Relaxed structures: Ru2GeSi

In Ru2GeSi, one Ge atom in 8 was replaced by Al, Cu or Ga. All runs used one cell of 32 atoms, in which the atoms and the lattice relaxed.

Al substituting for Ge in Ru2GeSi (P4/mmm), 1 in 8, relaxed in PBEsol (VASP):
{"group": "I4/mmm", "cell": {"a": 8.339, "c": 11.854}, "sites": [["Al", "2a", 0, 0, 0], ["Ge", "2b", 0, 0, 0.5], ["Ge", "4c", 0, 0.5, 0], ["Ge", "8h", 0.247, 0.247, 0], ["Ru", "16n", 0, 0.2496, 0.3711], ["Ru", "16n", 0, 0.2509, 0.1297], ["Si", "4d", 0, 0.5, 0.25], ["Si", "4e", 0, 0, 0.2469], ["Si", "8f", 0.25, 0.25, 0.25]]}

Cu substituting for Ge in Ru2GeSi (P4/mmm), 1 in 8, relaxed in PBEsol (VASP):
{"group": "I4/mmm", "cell": {"a": 8.318, "c": 11.871}, "sites": [["Cu", "2a", 0, 0, 0], ["Ge", "2b", 0, 0, 0.5], ["Ge", "4c", 0, 0.5, 0], ["Ge", "8h", 0.2439, 0.2439, 0], ["Ru", "16n", 0, 0.2489, 0.3722], ["Ru", "16n", 0, 0.2521, 0.1315], ["Si", "4d", 0, 0.5, 0.25], ["Si", "4e", 0, 0, 0.2461], ["Si", "8f", 0.25, 0.25, 0.25]]}

Ga substituting for Ge in Ru2GeSi (P4/mmm), 1 in 8, relaxed in PBEsol (VASP):
{"group": "I4/mmm", "cell": {"a": 8.342, "c": 11.865}, "sites": [["Ga", "2a", 0, 0, 0], ["Ge", "2b", 0, 0, 0.5], ["Ge", "4c", 0, 0.5, 0], ["Ge", "8h", 0.2481, 0.2481, 0], ["Ru", "16n", 0, 0.2495, 0.3713], ["Ru", "16n", 0, 0.2514, 0.1301], ["Si", "4d", 0, 0.5, 0.25], ["Si", "4e", 0, 0, 0.2484], ["Si", "8f", 0.25, 0.25, 0.25]]}
